Relaxed structures: SnGe3SeTe3

One point defect at a time was put into SnGe3SeTe3: Te-on-Se antisite; Ge-on-Sn antisite; Te vacancy (next to 4 Ge and 2 Sn). The perfect cell has 48 atoms. Its lattice was held, and the atoms relaxed.

SnGe3SeTe3 (Cm), relaxed in HSE06:
{"group": "Cm", "cell": {"a": 14.127, "b": 4.191, "c": 7.709, "beta": 102.83}, "sites": [["Ge", "2a", 0.0025, 0, 0.9856], ["Ge", "2a", 0.0124, 0.5, 0.4691], ["Ge", "2a", 0.2516, 0.5, 0.2371], ["Se", "2a", 0.1144, 0, 0.3897], ["Sn", "2a", 0.2491, 0, 0.7178], ["Te", "2a", 0.1183, 0.5, 0.9077], ["Te", "2a", 0.3674, 0, 0.1516], ["Te", "2a", 0.3843, 0.5, 0.6413]]}

SnGe3SeTe3 (Cm), relaxed in PBEsol:
{"group": "Cm", "cell": {"a": 13.915, "b": 4.174, "c": 7.374, "beta": 100.89}, "sites": [["Ge", "2a", 0.0005, 0, 0.9953], ["Ge", "2a", 0.0129, 0.5, 0.4738], ["Ge", "2a", 0.2475, 0.5, 0.2437], ["Se", "2a", 0.1176, 0, 0.3812], ["Sn", "2a", 0.2497, 0, 0.7233], ["Te", "2a", 0.1174, 0.5, 0.9006], ["Te", "2a", 0.3671, 0, 0.1475], ["Te", "2a", 0.3875, 0.5, 0.6346]]}

SnGe3SeTe3 (Cm), relaxed in r2SCAN:
{"group": "Cm", "cell": {"a": 14.195, "b": 4.199, "c": 7.798, "beta": 103.31}, "sites": [["Ge", "2a", 0.0026, 0, 0.9821], ["Ge", "2a", 0.0127, 0.5, 0.4685], ["Ge", "2a", 0.2533, 0.5, 0.2356], ["Se", "2a", 0.1138, 0, 0.3923], ["Sn", "2a", 0.2484, 0, 0.7175], ["Te", "2a", 0.1185, 0.5, 0.9093], ["Te", "2a", 0.368, 0, 0.1526], ["Te", "2a", 0.3826, 0.5, 0.6421]]}

A neutral Te-on-Se antisite in SnGe3SeTe3 (Cm), 48-atom cell, relaxed in HSE06:
48
Lattice="5.5671 6.2871 7.3589 -5.5671 6.2871 -7.3589 -8.5538 -6.2871 7.7676" pbc="T T T"
Te -4.456 6.287 -4.643
Ge -6.539 4.201 -3.32
Ge -3.215 2.084 -1.685
Ge -3.245 6.287 -1.673
Te -4.99 4.204 -0.971
Ge -0.051 0 0.139
Ge -0.064 4.19 0.096
Ge -0.064 8.384 0.096
Ge -7.132 2.101 0.309
Te -1.801 2.093 0.742
Te -1.801 10.482 0.742
Te -1.806 6.287 0.752
Te -8.872 0 0.949
Te -8.868 4.192 0.967
Sn -3.909 0 2.226
Sn -3.931 4.203 2.236
Sn -3.931 8.371 2.236
Sn -11.006 2.095 2.439
Te 1.085 4.184 2.664
Te 1.085 8.391 2.664
Te -5.932 -2.083 2.854
Te -5.932 2.083 2.854
Te -5.952 6.287 2.877
Ge -0.972 2.086 4.039
Ge -0.976 6.287 4.027
Ge -8.014 0 4.182
Ge -7.969 4.066 4.205
Se -2.529 0 4.673
Se -2.529 4.195 4.676
Se -2.529 8.379 4.676
Se -9.57 -2.071 4.859
Se -9.57 2.071 4.859
Ge 2.353 4.203 5.674
Ge -4.676 -2.096 5.875
Ge -4.676 2.096 5.875
Ge -4.696 6.287 5.862
Te 0.578 2.083 6.388
Te 0.608 6.287 6.369
Te -6.455 0 6.524
Te -6.443 -4.176 6.566
Te -6.443 4.176 6.566
Ge -1.544 0 7.679
Ge -1.565 4.186 7.668
Te -3.301 2.095 8.326
Sn -5.519 0 9.689
Sn -5.438 4.192 9.798
Ge -2.402 2.221 11.564
Te -4.074 0 12.284

A neutral Te-on-Se antisite in SnGe3SeTe3 (Cm), 48-atom cell, relaxed in PBEsol:
48
Lattice="5.6291 6.2607 7.1909 -5.6291 6.2607 -7.1909 -8.2856 -6.2607 7.3152" pbc="T T T"
Ge -5.621 6.261 -7.105
Te -4.528 6.261 -4.496
Ge -6.515 4.183 -3.364
Ge -3.155 2.096 -1.718
Ge -3.151 6.261 -1.718
Te -4.943 4.197 -0.998
Ge -0.005 4.178 0.037
Ge -0.005 8.343 0.037
Ge -6.986 2.088 0.088
Te -1.753 2.094 0.738
Te -1.758 6.261 0.744
Te -1.753 10.428 0.738
Te -8.729 0 0.794
Te -8.729 4.172 0.808
Sn -3.796 0 2.023
Sn -3.838 4.184 2.035
Sn -3.838 8.338 2.035
Sn -10.799 2.09 2.106
Te 1.077 4.169 2.65
Te 1.077 8.352 2.65
Te -5.839 -2.061 2.672
Te -5.839 2.061 2.672
Te -5.876 6.261 2.707
Ge -7.843 0 3.835
Ge -0.886 2.077 3.827
Ge -7.772 4.059 3.848
Ge -0.884 6.261 3.821
Se -2.459 0 4.512
Se -2.46 4.173 4.511
Se -2.46 8.349 4.511
Se -9.407 -2.071 4.564
Se -9.407 2.071 4.564
Ge -4.441 -2.095 5.512
Ge -4.441 2.095 5.512
Ge 2.475 4.165 5.473
Ge -4.457 6.261 5.505
Te -6.238 -4.166 6.228
Te -6.252 0 6.173
Te 0.686 2.064 6.193
Te -6.238 4.166 6.228
Te 0.709 6.261 6.175
Ge -1.343 0 7.302
Ge -1.357 4.173 7.279
Te -3.1 2.089 7.999
Sn -5.243 0 9.172
Sn -5.17 4.17 9.297
Ge -2.142 2.201 11.039
Te -3.811 0 11.781

A neutral Te-on-Se antisite in SnGe3SeTe3 (Cm), 48-atom cell, relaxed in r2SCAN:
48
Lattice="5.5567 6.2987 7.4045 -5.5567 6.2987 -7.4045 -8.6305 -6.2987 7.8859" pbc="T T T"
Te -4.431 6.299 -4.682
Ge -6.556 4.207 -3.318
Ge -3.242 2.082 -1.672
Ge -3.283 6.299 -1.665
Te -5.017 4.208 -0.967
Ge -0.073 4.198 0.13
Ge -0.073 8.4 0.13
Ge -0.061 0 0.158
Ge -7.168 2.107 0.381
Te -1.82 2.094 0.747
Te -1.82 10.503 0.747
Te -1.827 6.299 0.754
Te -8.918 0 0.995
Te -8.913 4.202 1.012
Sn -3.933 0 2.268
Sn -3.948 4.209 2.277
Sn -3.948 8.388 2.277
Sn -11.057 2.097 2.514
Te 1.098 4.189 2.672
Te 1.098 8.408 2.672
Te -5.953 -2.091 2.908
Te -5.953 2.091 2.908
Te -5.963 6.299 2.928
Ge -1 2.092 4.086
Ge -1.003 6.299 4.068
Ge -8.069 0 4.266
Ge -8.032 4.072 4.294
Se -2.552 0 4.701
Se -2.55 4.204 4.706
Se -2.55 8.393 4.706
Se -9.622 -2.07 4.926
Se -9.622 2.07 4.926
Ge 2.315 4.217 5.732
Ge -4.746 -2.097 5.974
Ge -4.746 2.097 5.974
Ge -4.77 6.299 5.962
Te 0.539 2.09 6.438
Te 0.568 6.299 6.419
Te -6.521 0 6.62
Te -6.509 -4.18 6.657
Te -6.509 4.18 6.657
Ge -1.588 0 7.798
Ge -1.611 4.192 7.785
Te -3.356 2.097 8.417
Sn -5.584 0 9.814
Sn -5.501 4.202 9.919
Ge -2.475 2.227 11.699
Te -4.15 0 12.415

A neutral Ge-on-Sn antisite in SnGe3SeTe3 (Cm), 48-atom cell, relaxed in HSE06:
48
Lattice="5.5671 6.2871 7.3589 -5.5671 6.2871 -7.3589 -8.5538 -6.2871 7.7676" pbc="T T T"
Te -4.457 6.287 -4.701
Ge -6.522 4.195 -3.343
Ge -3.195 2.09 -1.685
Ge -3.197 6.287 -1.679
Te -4.962 4.192 -0.995
Ge -0.045 0 0.135
Ge -0.026 4.21 0.121
Ge -0.026 8.365 0.121
Ge -7.147 2.125 0.329
Te -1.792 2.104 0.757
Te -1.8 6.287 0.753
Te -1.792 10.47 0.757
Te -8.878 0 0.948
Te -8.905 4.223 0.974
Sn -3.937 0 2.227
Sn -3.935 4.19 2.238
Sn -3.935 8.384 2.238
Sn -10.983 2.108 2.428
Te 1.187 4.272 2.654
Te 1.187 8.303 2.654
Te -5.968 -2.099 2.873
Te -5.968 2.099 2.873
Te -5.962 6.287 2.868
Ge -0.955 2.092 4.016
Ge -0.959 6.287 4.026
Ge -8.008 0 4.237
Ge -8.054 4.184 4.188
Se -2.504 0 4.647
Se -2.52 4.185 4.66
Se -2.52 8.389 4.66
Se -9.59 -2.098 4.857
Se -9.59 2.098 4.857
Ge 2.372 4.197 5.674
Ge -4.71 -2.098 5.889
Ge -4.71 2.098 5.889
Ge -4.698 6.287 5.868
Te 0.606 2.095 6.364
Te 0.602 6.287 6.372
Te -6.474 -4.197 6.55
Te -6.46 0 6.593
Te -6.474 4.197 6.55
Ge -1.56 0 7.684
Ge -1.58 4.163 7.688
Te -3.338 2.064 8.333
Sn -5.416 4.179 9.786
Ge -5.467 0 9.871
Ge -2.487 2.104 11.547
Se -4.124 0 12.098

A neutral Ge-on-Sn antisite in SnGe3SeTe3 (Cm), 48-atom cell, relaxed in PBEsol:
48
Lattice="5.6291 6.2607 7.1909 -5.6291 6.2607 -7.1909 -8.2856 -6.2607 7.3152" pbc="T T T"
Ge -5.634 6.261 -7.139
Te -4.535 6.261 -4.572
Ge -6.492 4.17 -3.382
Ge -3.131 2.07 -1.741
Ge -3.123 6.261 -1.726
Te -4.912 4.171 -1.027
Ge 0.003 4.186 0.038
Ge 0.003 8.335 0.038
Ge -7.01 2.125 0.116
Te -1.756 2.091 0.735
Te -1.763 6.261 0.737
Te -1.756 10.43 0.735
Te -8.725 0 0.804
Te -8.764 4.221 0.823
Sn -3.841 0 2.035
Sn -3.839 4.171 2.041
Sn -3.839 8.35 2.041
Sn -10.787 2.097 2.094
Te 1.17 4.255 2.614
Te 1.17 8.266 2.614
Te -5.88 -2.092 2.702
Te -5.88 2.092 2.702
Te -5.874 6.261 2.699
Ge -0.863 2.091 3.809
Ge -0.868 6.261 3.821
Ge -7.815 0 3.908
Ge -7.86 4.173 3.855
Se -2.419 0 4.486
Se -2.443 4.169 4.499
Se -2.443 8.353 4.499
Se -9.411 -2.085 4.565
Se -9.411 2.085 4.565
Ge -4.462 -2.086 5.534
Ge -4.462 2.086 5.534
Ge 2.498 4.19 5.45
Ge -4.448 6.261 5.521
Te -6.247 -4.177 6.219
Te 0.717 2.09 6.164
Te -6.247 4.177 6.219
Te 0.701 6.261 6.182
Te -6.227 0 6.274
Ge -1.348 0 7.295
Ge -1.381 4.135 7.307
Te -3.135 2.04 8.014
Ge -5.202 0 9.341
Sn -5.158 4.163 9.285
Ge -2.231 2.088 11.046
Se -3.881 0 11.627

A neutral Ge-on-Sn antisite in SnGe3SeTe3 (Cm), 48-atom cell, relaxed in r2SCAN:
48
Lattice="5.5567 6.2987 7.4045 -5.5567 6.2987 -7.4045 -8.6305 -6.2987 7.8859" pbc="T T T"
Te -4.425 6.299 -4.729
Ge -6.542 4.204 -3.343
Ge -3.229 2.096 -1.667
Ge -3.233 6.299 -1.664
Te -4.987 4.2 -0.986
Ge -0.052 0 0.165
Ge -0.032 4.219 0.157
Ge -0.032 8.378 0.157
Ge -7.189 2.128 0.395
Te -1.802 2.109 0.769
Te -1.811 6.299 0.764
Te -1.802 10.488 0.769
Te -8.926 0 0.991
Te -8.951 4.227 1.018
Sn -3.959 0 2.266
Sn -3.954 4.197 2.277
Sn -3.954 8.4 2.277
Sn -11.034 2.111 2.502
Te 1.205 4.276 2.674
Te 1.205 8.321 2.674
Te -5.983 -2.103 2.923
Te -5.983 2.103 2.923
Te -5.975 6.299 2.918
Ge -0.985 2.095 4.061
Ge -0.987 6.299 4.071
Ge -8.07 0 4.313
Ge -8.118 4.191 4.267
Se -2.527 0 4.679
Se -2.537 4.193 4.69
Se -2.537 8.405 4.69
Se -9.64 -2.101 4.921
Se -9.64 2.101 4.921
Ge 2.328 4.203 5.738
Ge -4.79 -2.101 5.984
Ge -4.79 2.101 5.984
Ge -4.782 6.299 5.962
Te 0.57 2.099 6.419
Te 0.569 6.299 6.425
Te -6.546 -4.205 6.638
Te -6.546 4.205 6.638
Te -6.533 0 6.677
Ge -1.615 0 7.798
Ge -1.633 4.171 7.799
Te -3.394 2.072 8.423
Sn -5.478 4.188 9.907
Ge -5.536 0 10.008
Ge -2.562 2.108 11.672
Se -4.183 0 12.221

A neutral Te vacancy (next to 4 Ge and 2 Sn) in SnGe3SeTe3 (Cm), 48-atom cell, relaxed in HSE06:
47
Lattice="5.5671 6.2871 7.3589 -5.5671 6.2871 -7.3589 -8.5538 -6.2871 7.7676" pbc="T T T"
Te -4.45 6.287 -4.678
Ge -6.465 4.139 -3.303
Ge -3.138 2.083 -1.652
Ge -3.208 6.287 -1.684
Te -4.912 4.175 -0.958
Ge -0.154 0 0.14
Ge -0.039 4.139 0.141
Ge -0.039 8.435 0.141
Ge -7.12 2.121 0.309
Te -1.854 2.133 0.828
Te -1.775 6.287 0.756
Te -1.854 10.441 0.828
Te -8.879 0 0.899
Te -8.867 4.225 0.882
Sn -4.065 0 2.201
Sn -4.006 4.605 2.342
Sn -4.006 7.969 2.342
Sn -10.983 2.084 2.425
Te 1.124 4.171 2.691
Te 1.124 8.404 2.691
Te -5.962 -2.184 2.842
Te -5.962 2.184 2.842
Ge -7.921 0 4.138
Ge -0.898 2.149 4.056
Ge -0.941 6.287 4.051
Ge -8.062 4.152 4.225
Se -2.495 4.237 4.652
Se -2.495 8.337 4.652
Se -2.461 0 4.769
Se -9.551 -2.134 4.863
Se -9.551 2.134 4.863
Ge 2.429 4.204 5.707
Ge -4.757 -2.121 5.839
Ge -4.757 2.121 5.839
Ge -4.658 6.287 5.766
Te 0.656 2.112 6.401
Te 0.65 6.287 6.429
Te -6.465 0 6.54
Te -6.477 -4.205 6.554
Te -6.477 4.205 6.554
Ge -1.69 0 7.237
Ge -1.553 4.166 7.668
Te -3.3 2.062 8.241
Sn -5.416 0 9.831
Sn -5.416 4.203 9.784
Ge -2.495 2.135 11.584
Se -4.072 0 12.266

A neutral Te vacancy (next to 4 Ge and 2 Sn) in SnGe3SeTe3 (Cm), 48-atom cell, relaxed in PBEsol:
47
Lattice="5.6291 6.2607 7.1909 -5.6291 6.2607 -7.1909 -8.2856 -6.2607 7.3152" pbc="T T T"
Te -4.537 6.261 -4.536
Ge -6.453 4.149 -3.368
Ge -3.079 2.098 -1.712
Ge -3.108 6.261 -1.731
Te -4.858 4.185 -0.973
Ge 0.01 4.14 0.043
Ge 0.01 8.381 0.043
Ge -0.167 0 0.084
Ge -6.958 2.1 0.082
Te -8.72 0 0.735
Te -1.724 6.261 0.746
Te -1.84 2.169 0.832
Te -8.708 4.19 0.765
Te -1.84 10.352 0.832
Sn -3.904 0 1.978
Sn -10.78 2.073 2.089
Sn -4.011 4.56 2.172
Sn -4.011 7.962 2.172
Te -5.855 -2.143 2.68
Te -5.855 2.143 2.68
Te 1.125 4.166 2.661
Te 1.125 8.355 2.661
Ge -7.75 0 3.799
Ge -0.824 2.112 3.823
Ge -0.874 6.261 3.802
Ge -7.852 4.16 3.881
Se -2.404 0 4.543
Se -2.436 4.185 4.487
Se -2.436 8.336 4.487
Se -9.361 -2.153 4.581
Se -9.361 2.153 4.581
Ge -4.416 6.261 5.353
Ge -4.516 -2.128 5.504
Ge -4.516 2.128 5.504
Ge 2.55 4.163 5.479
Te -6.255 -4.212 6.226
Te -6.245 0 6.223
Te 0.771 2.076 6.218
Te -6.255 4.212 6.226
Te 0.739 6.261 6.187
Ge -1.443 0 6.963
Ge -1.329 4.161 7.273
Te -3.079 2.071 7.956
Sn -5.136 0 9.305
Sn -5.151 4.187 9.28
Ge -2.223 2.101 11.072
Se -3.801 0 11.809

A neutral Te vacancy (next to 4 Ge and 2 Sn) in SnGe3SeTe3 (Cm), 48-atom cell, relaxed in r2SCAN:
47
Lattice="5.5567 6.2987 7.4045 -5.5567 6.2987 -7.4045 -8.6305 -6.2987 7.8859" pbc="T T T"
Te -4.406 6.299 -4.706
Ge -6.486 4.134 -3.302
Ge -3.217 6.299 -1.669
Ge -3.167 2.091 -1.619
Te -4.928 4.182 -0.947
Ge -0.161 0 0.194
Ge -0.046 4.151 0.189
Ge -0.046 8.446 0.189
Ge -7.155 2.132 0.361
Te -1.782 6.299 0.771
Te -8.924 0 0.933
Te -1.869 2.144 0.863
Te -8.912 4.237 0.905
Te -1.869 10.454 0.863
Sn -4.076 0 2.258
Sn -4.047 4.615 2.378
Sn -4.047 7.983 2.378
Sn -11.026 2.09 2.502
Te 1.146 4.178 2.717
Te 1.146 8.419 2.717
Te -5.974 -2.199 2.882
Te -5.974 2.199 2.882
Ge -0.93 2.165 4.102
Ge -0.953 6.299 4.099
Ge -8.003 0 4.224
Ge -8.114 4.185 4.297
Se -2.51 4.243 4.674
Se -2.51 8.354 4.674
Se -2.483 0 4.808
Se -9.599 -2.137 4.922
Se -9.599 2.137 4.922
Ge 2.39 4.208 5.786
Ge -4.846 -2.129 5.922
Ge -4.846 2.129 5.922
Ge -4.77 6.299 5.885
Te 0.628 2.116 6.458
Te 0.621 6.299 6.491
Te -6.564 -4.214 6.648
Te -6.542 0 6.62
Te -6.564 4.214 6.648
Ge -1.753 0 7.309
Ge -1.599 4.167 7.766
Te -3.355 2.062 8.309
Sn -5.47 4.209 9.906
Sn -5.478 0 9.951
Ge -2.557 2.113 11.702
Se -4.131 0 12.375
